Relaxed structures: CaZrGa2Pb2

Films of CaZrGa2Pb2 with (010) faces were cut to different thicknesses. Each has the bulk's composition, and bare surfaces. Indices refer to the conventional cell of the ordered crystal (Amm2). The in-plane lattice was held at the bulk's, and all atoms relaxed.

The (010) surface of CaZrGa2Pb2 (Amm2), 6.5 Å film, relaxed in PBE (GPAW):
18
Lattice="16.1336 0 0 0 4.3254 0 0 0 17.343" pbc="T T F"
Pb 3.533 0 6.008
Ga 0.103 0 6.234
Ca 6.382 2.163 6.338
Pb 11.118 2.163 6.291
Ga 1.515 2.163 6.772
Zr 9.216 0 6.971
Zr 1.834 0 8.672
Ga 6.986 0 8.672
Pb 12.068 0 8.672
Pb 4.093 2.163 8.672
Ga 9.193 2.163 8.672
Ca 15.028 2.163 8.672
Zr 9.216 0 10.372
Ga 1.515 2.163 10.571
Ca 6.382 2.163 11.005
Ga 0.103 0 11.109
Pb 11.118 2.163 11.052
Pb 3.533 0 11.335

The (010) surface of CaZrGa2Pb2 (Amm2), 8.7 Å film, relaxed in PBE (GPAW):
24
Lattice="16.1336 0 0 0 4.3254 0 0 0 19.5146" pbc="T T F"
Pb 10.817 2.163 5.805
Ga 0.387 0 6.645
Ca 6.316 2.163 6.616
Pb 3.579 0 6.693
Zr 9.124 0 6.987
Ga 1.572 2.163 7.578
Pb 12.16 0 7.694
Ca 14.734 2.163 8.11
Ga 8.9 2.163 8.589
Ga 7.047 0 8.902
Pb 4.195 2.163 9.157
Zr 1.837 0 9.474
Zr 9.904 0 10.041
Pb 12.262 2.163 10.358
Ga 15.114 0 10.612
Ga 0.833 2.163 10.925
Ca 6.667 2.163 11.405
Pb 4.093 0 11.82
Ga 9.639 2.163 11.936
Zr 1.057 0 12.527
Pb 11.646 0 12.821
Ga 8.453 0 12.87
Ca 14.383 2.163 12.899
Pb 2.75 2.163 13.71
